P4Se3S3 (P21)

This crystal was derived from As2S3 (P21/c) by replacing As by P, then replacing 50% of the S by Se in an ordered pattern.

The geometry is from HSE06+D3 (VASP, 370 eV cutoff) under symmetry constraints. Values from r2SCAN+D3(BJ) (VASP) follow a separate relaxation.

Computing times, on virtual CPUs of a shared Intel Xeon server
Method | k-points | One run
HSE06+D3 (VASP) | 3×2×1 | 7.6 min on 2 CPUs
r2SCAN+D3(BJ) (VASP) | 6×3×2 | 3.4 min on 6 CPUs
mBJ (VASP) | 6×3×2 | 6.9 min on 2 CPUs
mTASK (VASP) | 6×3×2 | 6.1 min on 2 CPUs
PBE0-1/3 (VASP) | 3×1×1 | 3.5 min on 1 CPU
One run is the wall time to compute the 20-atom cell from scratch, at fixed geometry with those k-points, plus any analysis of its bands, orbitals and charges, which differs between methods. Semilocal runs correct the energies, forces and stresses of HSE06+D3 (VASP) for a coarse k-mesh, and a single run's time leaves them out.

The formation energy's elemental references include orthorhombic P and the S8 molecule. HSE06+D3 (VASP): In tests on layered crystals, this functional mostly had a layer's own lattice within 1%, but put the layers 2 to 3% too far apart. The HSE06+D3 k-mesh is coarse, which can put its gap about 0.1 eV off.

data_P4Se3S3
_symmetry_space_group_name_H-M 'P21'
_symmetry_Int_Tables_number 4
_cell_length_a 4.565
_cell_length_b 10.22
_cell_length_c 10.934
_cell_angle_alpha 90
_cell_angle_beta 90.54
_cell_angle_gamma 90
loop_
_atom_site_label
_atom_site_fract_x
_atom_site_fract_y
_atom_site_fract_z
Se1 0.6046 0.2916 0.6254
S1 0.107 0.223 0.1247
S2 0.1686 0.3749 0.397
Se2 0.3384 0.614 0.0909
S3 0.1623 0.3606 0.8487
Se3 0.6663 0.1283 0.3375
P1 0.3309 0.198 0.4738
P2 0.1477 0.8052 0.0195
P3 0.858 0.3172 0.2631
P4 0.3307 0.1871 0.7691

At 0 K, the machine-learned potential PET-OMat-S+D3(BJ) finds no imaginary vibration in a supercell of 80 atoms. Its HSE06+D3 energy of mixing from P2S3 and P2Se3 in the P21/c structure is +3 meV/atom.

Band gap (eV): HSE06+D3 gives 3.02, r2SCAN+D3(BJ) gives 2.22
Formation energy (eV/atom): r2SCAN+D3(BJ) gives −0.154
Volume per atom (Å³): HSE06+D3 gives 25.51, r2SCAN+D3(BJ) gives 23.94

PBE0-1/3 typically makes a semiconductor's gap 1.1 eV too wide. The hybrid PBE0-1/3 in the program VASP disagrees on the band gap, giving 4.27 eV.